Relaxed structures: Pt2AuZn6

Films of Pt2AuZn6 with (010) faces were cut to different thicknesses. Each has the bulk's composition, and bare surfaces. Indices refer to the conventional cell of the ordered crystal (C2/m). The in-plane lattice was held at the bulk's, and all atoms relaxed.

The (010) surface of Pt2AuZn6 (C2/m), 3.8 Å film, relaxed in r2SCAN:
18
Lattice="8.2671 0.0316 0 -2.5468 8.1608 0 0 0 14.9112" pbc="T T F"
Au -1.273 4.08 5.852
Zn 1.461 3.803 6.238
Zn 4.259 4.389 6.238
Zn 3.758 1.24 6.367
Zn 1.962 6.953 6.367
Zn 7.289 0.977 6.582
Zn -1.569 7.215 6.582
Pt 1.452 1.534 7.344
Pt 4.268 6.658 7.344
Pt 5.541 2.578 7.568
Pt 0.179 5.615 7.568
Zn -0.296 3.135 8.329
Zn 6.016 5.058 8.329
Zn 3.236 2.872 8.544
Zn 2.485 5.32 8.544
Zn 5.532 0.309 8.674
Zn 0.188 7.883 8.674
Au 0 0 9.059

The (010) surface of Pt2AuZn6 (C2/m), 3.8 Å film, relaxed in PBEsol:
18
Lattice="8.2249 0.0164 0 -2.5487 8.1264 0 0 0 14.9112" pbc="T T F"
Au -1.274 4.063 5.934
Zn 1.445 3.823 6.266
Zn 4.231 4.319 6.266
Zn 3.767 1.236 6.374
Zn 1.909 6.907 6.374
Zn 7.226 0.989 6.547
Zn -1.549 7.154 6.547
Pt 1.439 1.523 7.277
Pt 4.237 6.62 7.277
Pt 5.511 2.557 7.634
Pt 0.165 5.586 7.634
Zn -0.275 3.091 8.364
Zn 5.951 5.052 8.364
Zn 3.184 2.844 8.537
Zn 2.493 5.299 8.537
Zn 5.506 0.256 8.645
Zn 0.171 7.887 8.645
Au 0 0 8.978

The (010) surface of Pt2AuZn6 (C2/m), 5.7 Å film, relaxed in r2SCAN:
27
Lattice="8.2671 0.0316 0 -2.5468 8.1608 0 0 0 16.8225" pbc="T T F"
Zn 7.036 1.345 6.423
Zn -1.316 6.848 6.423
Zn 4.095 1.347 6.523
Zn 1.392 4.008 6.463
Au -1.273 4.08 6.469
Zn 4.328 4.184 6.463
Zn 1.625 6.845 6.523
Pt 1.524 1.444 6.626
Pt 4.196 6.748 6.626
Au 0 0 8.411
Zn 5.546 0.047 8.411
Pt 5.429 2.633 8.411
Zn -0.005 2.748 8.411
Zn 2.814 2.806 8.411
Zn 2.906 5.386 8.411
Zn 5.726 5.444 8.411
Pt 0.291 5.559 8.411
Zn 0.174 8.146 8.411
Pt 1.524 1.444 10.197
Pt 4.196 6.748 10.197
Zn 4.095 1.347 10.299
Zn 1.625 6.845 10.299
Zn 7.036 1.345 10.4
Zn 1.392 4.008 10.359
Au -1.273 4.08 10.354
Zn 4.328 4.184 10.359
Zn -1.316 6.848 10.4

The (010) surface of Pt2AuZn6 (C2/m), 5.7 Å film, relaxed in PBEsol:
27
Lattice="8.2249 0.0164 0 -2.5487 8.1264 0 0 0 16.8225" pbc="T T F"
Zn 6.993 1.326 6.428
Zn -1.317 6.817 6.428
Zn 4.077 1.338 6.525
Zn 1.386 3.992 6.466
Au -1.274 4.063 6.488
Zn 4.29 4.151 6.466
Zn 1.599 6.805 6.525
Pt 1.507 1.429 6.635
Pt 4.17 6.714 6.635
Au 0 0 8.411
Zn 5.509 0.036 8.411
Pt 5.413 2.619 8.411
Zn -0.003 2.733 8.411
Zn 2.801 2.785 8.411
Zn 2.876 5.357 8.411
Zn 5.679 5.41 8.411
Pt 0.263 5.523 8.411
Zn 0.167 8.107 8.411
Pt 1.507 1.429 10.188
Pt 4.17 6.714 10.188
Zn 4.077 1.338 10.298
Au -1.274 4.063 10.335
Zn 1.599 6.805 10.298
Zn 6.993 1.326 10.394
Zn 1.386 3.992 10.357
Zn 4.29 4.151 10.357
Zn -1.317 6.817 10.394

The (010) surface of Pt2AuZn6 (C2/m), 7.6 Å film, relaxed in r2SCAN:
36
Lattice="8.2671 0.0316 0 -2.5468 8.1608 0 0 0 18.7337" pbc="T T F"
Zn 7.043 1.289 6.444
Au -1.273 4.08 6.415
Zn -1.323 6.903 6.444
Zn 4.061 1.312 6.474
Zn 1.417 3.956 6.47
Zn 4.303 4.236 6.47
Zn 1.659 6.88 6.474
Pt 1.511 1.36 6.668
Pt 4.21 6.832 6.668
Pt 5.431 2.593 8.222
Pt 0.289 5.6 8.222
Zn 0.026 2.682 8.339
Zn 5.695 5.51 8.339
Zn 2.801 2.743 8.445
Zn 2.919 5.45 8.445
Zn 2.688 0.023 8.531
Zn 3.032 8.169 8.531
Au 0 0 8.628
Au -1.273 4.08 10.106
Zn 1.415 4.104 10.203
Zn 4.306 4.089 10.203
Zn 4.193 1.369 10.288
Zn 1.528 6.823 10.288
Zn 6.968 1.43 10.395
Zn -1.248 6.762 10.395
Pt 1.563 1.519 10.512
Pt 4.158 6.673 10.512
Pt 5.483 2.752 12.066
Pt 0.237 5.441 12.066
Au 0 0 12.319
Zn 5.577 0.156 12.263
Zn -0.05 2.823 12.29
Zn 2.933 2.8 12.26
Zn 2.787 5.392 12.26
Zn 5.77 5.37 12.29
Zn 0.143 8.037 12.263

The (010) surface of Pt2AuZn6 (C2/m), 7.6 Å film, relaxed in PBEsol:
36
Lattice="8.2249 0.0164 0 -2.5487 8.1264 0 0 0 18.7337" pbc="T T F"
Au -1.274 4.063 6.436
Zn 4.047 1.309 6.494
Zn 7 1.285 6.45
Zn 1.408 3.944 6.474
Zn 4.268 4.199 6.474
Zn 1.629 6.833 6.494
Zn -1.324 6.858 6.45
Pt 1.493 1.353 6.675
Pt 4.183 6.789 6.675
Pt 5.412 2.592 8.256
Pt 0.264 5.551 8.256
Zn 0.027 2.68 8.353
Zn 2.784 2.727 8.447
Zn 2.892 5.416 8.447
Zn 5.649 5.463 8.353
Zn 2.688 0.012 8.513
Zn 2.988 8.131 8.513
Au 0 0 8.606
Au -1.274 4.063 10.128
Zn 1.413 4.075 10.22
Zn 4.263 4.067 10.22
Zn 4.166 1.353 10.287
Zn 1.51 6.79 10.287
Zn 6.923 1.4 10.381
Zn -1.247 6.743 10.381
Pt 1.539 1.488 10.478
Pt 4.138 6.655 10.478
Pt 5.457 2.726 12.059
Pt 0.219 5.417 12.059
Zn 2.904 2.77 12.24
Zn 2.772 5.373 12.24
Au 0 0 12.297
Zn 5.542 0.136 12.26
Zn -0.05 2.795 12.283
Zn 5.726 5.348 12.283
Zn 0.134 8.007 12.26
